Relaxed structures: YScAu2Ga2

The outermost plane of Au on both faces of a (11-20) film of YScAu2Ga2 was replaced by Cu, Ag or Hg. The film has 24 atoms in its cell. They relaxed, at the in-plane lattice that an earlier step gave it.

A (11-20) film of YScAu2Ga2, about 9 Å thick, relaxed in PBEsol:
24
Lattice="6.772 0 0 0 7.6474 0 0 0 19.6229" pbc="T T F"
Ga 1.923 1.374 6.259
Ga 4.849 6.273 6.259
Au 4.861 1.202 6.549
Sc 3.386 3.824 6.515
Au 1.911 6.446 6.549
Y 0 3.824 6.758
Y 0 0 8.649
Sc 3.386 0 8.606
Au 1.915 2.498 8.734
Ga 4.816 2.6 8.712
Ga 1.956 5.047 8.712
Au 4.857 5.15 8.734
Ga 1.956 1.223 10.911
Au 4.857 1.326 10.889
Au 1.915 6.321 10.889
Ga 4.816 6.424 10.911
Y 0 3.824 10.973
Sc 3.386 3.824 11.017
Y 0 0 12.865
Sc 3.386 0 13.108
Au 1.911 2.622 13.074
Au 4.861 5.025 13.074
Ga 4.849 2.45 13.364
Ga 1.923 5.198 13.364

A (11-20) film of YScAu2Ga2, about 9 Å thick, relaxed in r2SCAN:
24
Lattice="6.772 0 0 0 7.6474 0 0 0 19.6229" pbc="T T F"
Ga 1.91 1.376 6.225
Ga 4.862 6.271 6.225
Au 4.871 1.206 6.512
Sc 3.386 3.824 6.48
Au 1.901 6.442 6.512
Y 0 3.824 6.707
Y 0 0 8.641
Sc 3.386 0 8.567
Au 1.917 2.494 8.733
Ga 4.814 2.605 8.703
Ga 1.958 5.043 8.703
Au 4.855 5.154 8.733
Ga 1.958 1.219 10.92
Au 4.855 1.33 10.89
Au 1.917 6.317 10.89
Ga 4.814 6.428 10.92
Y 0 3.824 10.982
Sc 3.386 3.824 11.056
Y 0 0 12.915
Sc 3.386 0 13.142
Au 1.901 2.618 13.111
Au 4.871 5.03 13.111
Ga 4.862 2.448 13.397
Ga 1.91 5.2 13.397

A (11-20) film of YScAu2Ga2, about 9 Å thick, with Cu for the outermost Au, relaxed in PBEsol:
24
Lattice="6.772 0 0 0 7.6474 0 0 0 20.1052" pbc="T T F"
Ga 1.996 1.336 6.648
Ga 4.776 6.312 6.648
Sc 3.386 3.824 6.819
Cu 4.597 1.107 6.886
Cu 2.175 6.54 6.886
Y 0 3.824 7.003
Y 0 0 8.907
Ga 4.874 2.499 8.852
Ga 1.898 5.148 8.852
Sc 3.386 0 8.995
Au 1.875 2.546 9.008
Au 4.897 5.101 9.008
Au 4.897 1.277 11.097
Sc 3.386 3.824 11.11
Au 1.875 6.37 11.097
Y 0 3.824 11.198
Ga 1.898 1.324 11.253
Ga 4.874 6.323 11.253
Y 0 0 13.103
Cu 2.175 2.716 13.219
Cu 4.597 4.931 13.219
Sc 3.386 0 13.286
Ga 4.776 2.488 13.457
Ga 1.996 5.159 13.457

A (11-20) film of YScAu2Ga2, about 9 Å thick, with Cu for the outermost Au, relaxed in r2SCAN:
24
Lattice="6.772 0 0 0 7.6474 0 0 0 20.1052" pbc="T T F"
Ga 1.98 1.35 6.623
Ga 4.792 6.297 6.623
Sc 3.386 3.824 6.783
Cu 4.582 1.095 6.852
Cu 2.19 6.553 6.852
Y 0 3.824 6.959
Ga 4.868 2.495 8.828
Ga 1.904 5.152 8.828
Y 0 0 8.906
Sc 3.386 0 8.968
Au 1.883 2.546 9.012
Au 4.889 5.101 9.012
Au 4.889 1.278 11.093
Sc 3.386 3.824 11.137
Au 1.883 6.37 11.093
Y 0 3.824 11.199
Ga 1.904 1.328 11.277
Ga 4.868 6.319 11.277
Y 0 0 13.146
Sc 3.386 0 13.322
Cu 2.19 2.729 13.253
Cu 4.582 4.918 13.253
Ga 4.792 2.473 13.482
Ga 1.98 5.174 13.482

A (11-20) film of YScAu2Ga2, about 9 Å thick, with Ag for the outermost Au, relaxed in PBEsol:
24
Lattice="6.772 0 0 0 7.6474 0 0 0 20.1052" pbc="T T F"
Ga 1.872 1.431 6.583
Ga 4.9 6.217 6.583
Ag 4.823 1.148 6.675
Ag 1.949 6.499 6.675
Sc 3.386 3.824 6.765
Y 0 3.824 7.017
Sc 3.386 0 8.887
Ga 4.808 2.538 8.876
Ga 1.964 5.109 8.876
Y 0 0 9.021
Au 1.928 2.524 9.012
Au 4.844 5.123 9.012
Au 4.844 1.299 11.093
Y 0 3.824 11.085
Au 1.928 6.348 11.093
Ga 1.964 1.286 11.229
Sc 3.386 3.824 11.219
Ga 4.808 6.362 11.229
Y 0 0 13.088
Sc 3.386 0 13.34
Ag 1.949 2.675 13.43
Ag 4.823 4.972 13.43
Ga 4.9 2.393 13.522
Ga 1.872 5.254 13.522

A (11-20) film of YScAu2Ga2, about 9 Å thick, with Ag for the outermost Au, relaxed in r2SCAN:
24
Lattice="6.772 0 0 0 7.6474 0 0 0 20.1052" pbc="T T F"
Ag 4.834 1.149 6.626
Ga 1.864 1.438 6.558
Ga 4.908 6.21 6.558
Ag 1.938 6.498 6.626
Sc 3.386 3.824 6.739
Y 0 3.824 6.977
Sc 3.386 0 8.847
Ga 4.808 2.539 8.867
Ga 1.964 5.108 8.867
Y 0 0 8.997
Au 1.93 2.523 9.012
Au 4.842 5.124 9.012
Au 4.842 1.301 11.093
Y 0 3.824 11.108
Au 1.93 6.347 11.093
Ga 1.964 1.284 11.238
Ga 4.808 6.363 11.238
Sc 3.386 3.824 11.259
Y 0 0 13.128
Sc 3.386 0 13.366
Ga 4.908 2.386 13.547
Ag 1.938 2.674 13.479
Ag 4.834 4.973 13.479
Ga 1.864 5.261 13.547

A (11-20) film of YScAu2Ga2, about 9 Å thick, with Hg for the outermost Au, relaxed in PBEsol:
24
Lattice="6.772 0 0 0 7.6474 0 0 0 20.1052" pbc="T T F"
Hg 5.039 1.283 6.474
Ga 1.764 1.409 6.549
Ga 5.008 6.238 6.549
Hg 1.733 6.364 6.474
Sc 3.386 3.824 6.698
Y 0 3.824 6.988
Sc 3.386 0 8.692
Ga 4.719 2.557 8.948
Ga 2.053 5.091 8.948
Au 1.958 2.52 8.956
Au 4.814 5.127 8.956
Y 0 0 9.14
Y 0 3.824 10.966
Au 4.814 1.304 11.149
Au 1.958 6.344 11.149
Ga 2.053 1.267 11.157
Ga 4.719 6.38 11.157
Sc 3.386 3.824 11.413
Y 0 0 13.117
Sc 3.386 0 13.407
Ga 5.008 2.414 13.557
Hg 1.733 2.54 13.631
Hg 5.039 5.107 13.631
Ga 1.764 5.233 13.557

A (11-20) film of YScAu2Ga2, about 9 Å thick, with Hg for the outermost Au, relaxed in r2SCAN:
24
Lattice="6.772 0 0 0 7.6474 0 0 0 20.1052" pbc="T T F"
Hg 4.987 1.308 6.379
Hg 1.785 6.34 6.379
Ga 1.795 1.401 6.518
Ga 4.977 6.247 6.518
Sc 3.386 3.824 6.644
Y 0 3.824 6.892
Sc 3.386 0 8.69
Au 1.959 2.524 8.933
Ga 4.743 2.545 8.945
Ga 2.029 5.103 8.945
Au 4.813 5.123 8.933
Y 0 0 9.085
Y 0 3.824 11.02
Ga 2.029 1.279 11.16
Au 4.813 1.299 11.172
Au 1.959 6.348 11.172
Ga 4.743 6.368 11.16
Sc 3.386 3.824 11.415
Y 0 0 13.213
Sc 3.386 0 13.461
Ga 4.977 2.423 13.587
Ga 1.795 5.224 13.587
Hg 1.785 2.516 13.726
Hg 4.987 5.131 13.726
